Relaxed structures: Ta2CN

Films of Ta2CN with (11-20) faces were cut to different thicknesses. Each has the bulk's composition, and bare surfaces. The in-plane lattice was held at the bulk's, and all atoms relaxed.

Ta2CN (P-6m2), relaxed in r2SCAN (VASP):
{"group": "P-6m2", "cell": {"a": 2.994, "c": 5.744}, "sites": [["C", "1f", "2/3", "1/3", 0.5], ["N", "1e", "2/3", "1/3", 0], ["Ta", "2g", 0, 0, 0.2536]]}

The (11-20) surface of Ta2CN (P-6m2), 4.5 Å film, relaxed in r2SCAN (VASP):
12
Lattice="5.7438 0 0 0 5.1856 0 0 0 15.9758" pbc="T T F"
Ta 1.441 2.738 6.604
Ta 4.302 2.738 6.604
C 2.872 4.227 6.622
N 0 4.178 6.673
N 0 1.686 7.988
C 2.872 1.733 7.988
Ta 1.45 5.153 7.988
Ta 4.294 5.153 7.988
N 0 4.178 9.303
Ta 1.441 2.738 9.371
Ta 4.302 2.738 9.371
C 2.872 4.227 9.354

The (11-20) surface of Ta2CN (P-6m2), 4.5 Å film, relaxed in PBEsol (Quantum ESPRESSO):
12
Lattice="5.7121 0 0 0 5.1491 0 0 0 15.9758" pbc="T T F"
Ta 1.434 2.706 6.611
Ta 4.279 2.706 6.611
C 2.856 4.2 6.638
N 0 4.152 6.686
N 0 1.685 7.988
C 2.856 1.727 7.988
Ta 1.435 5.127 7.988
Ta 4.277 5.127 7.988
N 0 4.152 9.289
C 2.856 4.2 9.338
Ta 1.434 2.706 9.365
Ta 4.279 2.706 9.365

The (11-20) surface of Ta2CN (P-6m2), 6.0 Å film, relaxed in r2SCAN (VASP):
16
Lattice="5.7438 0 0 0 5.1856 0 0 0 17.4637" pbc="T T F"
Ta 1.447 2.756 6.619
Ta 4.297 2.756 6.619
N 0 4.167 6.729
C 2.872 4.218 6.65
N 0 1.684 7.896
C 2.872 1.731 7.928
Ta 1.457 5.172 7.983
Ta 4.287 5.172 7.983
Ta 1.457 2.579 9.481
Ta 4.287 2.579 9.481
C 2.872 4.323 9.536
N 0 4.277 9.568
N 0 1.574 10.734
Ta 1.447 0.164 10.845
Ta 4.297 0.164 10.845
C 2.872 1.625 10.813

The (11-20) surface of Ta2CN (P-6m2), 6.0 Å film, relaxed in PBEsol (Quantum ESPRESSO):
16
Lattice="5.7121 0 0 0 5.1491 0 0 0 17.4637" pbc="T T F"
Ta 1.434 2.717 6.624
Ta 4.278 2.717 6.624
N 0 4.138 6.741
C 2.856 4.185 6.661
N 0 1.694 7.931
C 2.856 1.728 7.951
Ta 1.441 5.142 7.983
Ta 4.271 5.142 7.983
Ta 1.441 2.567 9.481
Ta 4.271 2.567 9.481
N 0 4.269 9.533
C 2.856 4.303 9.513
N 0 1.563 10.723
Ta 1.434 0.142 10.839
Ta 4.278 0.142 10.839
C 2.856 1.611 10.803

The (11-20) surface of Ta2CN (P-6m2), 7.4 Å film, relaxed in r2SCAN (VASP):
20
Lattice="5.7438 0 0 0 5.1856 0 0 0 18.9516" pbc="T T F"
Ta 1.443 2.761 6.611
Ta 4.3 2.761 6.611
C 2.872 4.207 6.635
N 0 4.17 6.721
N 0 1.698 7.939
C 2.872 1.713 7.903
Ta 1.448 5.173 7.998
Ta 4.296 5.173 7.998
Ta 1.449 2.574 9.476
Ta 4.295 2.574 9.476
N 0 4.335 9.476
C 2.872 4.343 9.476
N 0 1.698 11.012
C 2.872 1.713 11.048
Ta 1.448 5.173 10.953
Ta 4.296 5.173 10.953
N 0 4.17 12.231
Ta 1.443 2.761 12.341
Ta 4.3 2.761 12.341
C 2.872 4.207 12.316

The (11-20) surface of Ta2CN (P-6m2), 7.4 Å film, relaxed in PBEsol (Quantum ESPRESSO):
20
Lattice="5.7121 0 0 0 5.1491 0 0 0 18.9516" pbc="T T F"
Ta 1.433 2.719 6.62
Ta 4.279 2.719 6.62
N 0 4.138 6.743
C 2.856 4.177 6.66
C 2.856 1.712 7.934
N 0 1.699 7.965
Ta 1.436 5.141 7.998
Ta 4.276 5.141 7.998
Ta 1.436 2.568 9.476
Ta 4.276 2.568 9.476
N 0 4.311 9.476
C 2.856 4.317 9.476
N 0 1.699 10.986
C 2.856 1.712 11.018
Ta 1.436 5.141 10.954
Ta 4.276 5.141 10.954
N 0 4.138 12.208
Ta 1.433 2.719 12.331
Ta 4.279 2.719 12.331
C 2.856 4.177 12.292

The (11-20) surface of Ta2CN (P-6m2), 8.9 Å film, relaxed in r2SCAN (VASP):
24
Lattice="5.7438 0 0 0 5.1856 0 0 0 20.4395" pbc="T T F"
Ta 1.439 2.767 6.602
Ta 4.304 2.767 6.602
C 2.872 4.212 6.638
N 0 4.178 6.731
N 0 1.696 7.906
C 2.872 1.706 7.862
Ta 1.45 5.174 7.989
Ta 4.294 5.174 7.989
Ta 1.451 2.577 9.489
Ta 4.293 2.577 9.489
N 0 4.327 9.498
C 2.872 4.329 9.471
N 0 1.734 10.942
C 2.872 1.736 10.969
Ta 1.451 5.17 10.951
Ta 4.293 5.17 10.951
Ta 1.45 2.582 12.451
Ta 4.294 2.582 12.451
N 0 4.289 12.534
C 2.872 4.299 12.577
N 0 1.585 13.708
Ta 1.439 0.174 13.838
Ta 4.304 0.174 13.838
C 2.872 1.619 13.801

The (11-20) surface of Ta2CN (P-6m2), 8.9 Å film, relaxed in PBEsol (Quantum ESPRESSO):
24
Lattice="5.7121 0 0 0 5.1491 0 0 0 20.4395" pbc="T T F"
Ta 1.431 2.721 6.617
Ta 4.281 2.721 6.617
C 2.856 4.181 6.659
N 0 4.141 6.75
N 0 1.699 7.946
C 2.856 1.713 7.91
Ta 1.438 5.14 7.99
Ta 4.274 5.14 7.99
Ta 1.439 2.565 9.49
Ta 4.273 2.565 9.49
N 0 4.301 9.493
C 2.856 4.303 9.467
N 0 1.726 10.947
Ta 1.439 5.14 10.949
Ta 4.273 5.14 10.949
C 2.856 1.729 10.972
Ta 1.438 2.566 12.449
Ta 4.274 2.566 12.449
N 0 4.274 12.493
C 2.856 4.288 12.529
N 0 1.567 13.689
Ta 1.431 0.147 13.822
Ta 4.281 0.147 13.822
C 2.856 1.607 13.78
